Relaxed structures: Ag6SbPS6

In Ag6SbPS6, every S atom was replaced by Se or Te. Each began in the structure of Ag6SbPS6, and the atoms and the lattice relaxed within its symmetry.

Ag6SbPS6 (R3), relaxed in r2SCAN (VASP):
{"group": "R3", "cell": {"a": 10.727, "c": 9.265}, "sites": [["Ag", "9b", 0.085, 0.698, 0.8313], ["Ag", "9b", 0.0876, 0.3585, 0.3023], ["P", "3a", 0, 0, 0.3843], ["S", "9b", 0.1008, 0.8941, 0.4884], ["S", "9b", 0.1035, 0.2286, 0.9872], ["Sb", "3a", 0, 0, 0.8516]]}

Ag6SbPSe6 (R3), relaxed in PBEsol (VASP):
{"group": "R3", "cell": {"a": 11.376, "c": 8.66}, "sites": [["Ag", "9b", 0.0104, 0.4153, 0.9422], ["Ag", "9b", 0.042, 0.6748, 0.8394], ["P", "3a", 0, 0, 0.3833], ["Sb", "3a", 0, 0, 0.8382], ["Se", "9b", 0.0992, 0.5328, 0.6523], ["Se", "9b", 0.1023, 0.2059, 0.5135]]}

Ag6SbPTe6 (R3m), relaxed in PBEsol (VASP):
{"group": "R3m", "cell": {"a": 12.141, "c": 8.862}, "sites": [["Ag", "18c", 0.0266, 0.3944, 0.9098], ["P", "3a", 0, 0, 0.3602], ["Sb", "3a", 0, 0, 0.8106], ["Te", "9b", 0.101, 0.5505, 0.6453], ["Te", "9b", 0.1057, 0.2113, 0.4994]]}

Ag6SbPSe6 (R3), held on the lattice of Ag6SbPS6, relaxed in r2SCAN (VASP):
{"group": "R3", "cell": {"a": 10.726, "c": 9.266}, "sites": [["Ag", "9b", 0.1102, 0.3765, 0.3057], ["Ag", "9b", 0.117, 0.7057, 0.8374], ["P", "3a", 0, 0, 0.37], ["Sb", "3a", 0, 0, 0.8296], ["Se", "9b", 0.0838, 0.8685, 0.4909], ["Se", "9b", 0.0864, 0.2297, 0.9874]]}

Ag6SbPSe6 (R3), held on the lattice of Ag6SbPS6, relaxed in PBEsol (VASP):
{"group": "R3", "cell": {"a": 10.761, "c": 8.721}, "sites": [["Ag", "9b", 0.1039, 0.3708, 0.3029], ["Ag", "9b", 0.1096, 0.701, 0.843], ["P", "3a", 0, 0, 0.3607], ["Sb", "3a", 0, 0, 0.8131], ["Se", "9b", 0.0799, 0.8661, 0.496], ["Se", "9b", 0.0825, 0.2283, 0.9881]]}
